Monoclinic K2NaAu3C6 from first principles

K2NaAu3C6 was built from NaAuC2 (P4/mmm) by replacing 66.7% of the Na by K in an ordered pattern.

How was it computed?
r2SCAN: meta-GGA DFT (our DFT code), gave the structure
HSE06: hybrid DFT (our DFT code), at the r2SCAN geometry
PBEsol: plane-wave DFT (our DFT code), relaxed for itself

Computing times, on virtual CPUs of a shared AMD EPYC server
Method | k-points | One run
r2SCAN (our DFT code) | 5×5×4 | 86 s on 1 CPU
PBEsol (our DFT code) | 5×5×4 | 46 s on 1 CPU
rSCAN (GPAW) | 5×5×4 | not given
CAM-B3LYP (our DFT code) | 3×3×2 | 74 s on 1 CPU
HSE06 (our DFT code) | 3×3×2 | 55 s on 1 CPU
One run is the wall time to compute the 12-atom cell from scratch, at fixed geometry with those k-points, plus any analysis of its bands, orbitals and charges, which differs between methods.

The formation energy's elemental references include diamond-cubic C.

Where are the atoms?
The crystal is monoclinic (C2/m). Its primitive cell in fractional coordinates:
a, b, c = 5.847, 6.574, 7.797 Å; α, β, γ = 78.03°, 90°, 116.41°
C 0.8065 0.6131 0.269
C 0.1161 0.2321 0.6471
C 0.4579 0.9158 0.9649
C 0.5421 0.0842 0.0351
C 0.8839 0.7679 0.3529
C 0.1935 0.3869 0.731
Na 0 0 0
K 0.3327 0.6654 0.3416
K 0.6673 0.3346 0.6584
Au 0.6761 0.3522 0.1483
Au 0 0 0.5
Au 0.3239 0.6478 0.8517

What does the calculation predict?
Method | Band gap (eV) | Formation energy (eV/atom) | Volume per atom (Å³) | Mean static permittivity
r2SCAN | 1.85 | 0.103 | 21.76 | 8.5
HSE06 | 2.57 | n/a | n/a | n/a
PBEsol | 1.55 | 0.284 | 21.47 | 9.1

In r2SCAN the gap is indirect; the valence edge is mainly C p and Au d; the conduction edge is mainly C p and Au p. CAM-B3LYP typically makes a semiconductor's gap 2.5 eV too wide. The hybrid CAM-B3LYP in our DFT code disagrees on the band gap, giving 5.14 eV.

What is known of its stability?
At 0 K, r2SCAN finds no imaginary vibration at the zone centre. In r2SCAN it is unstable against its elements.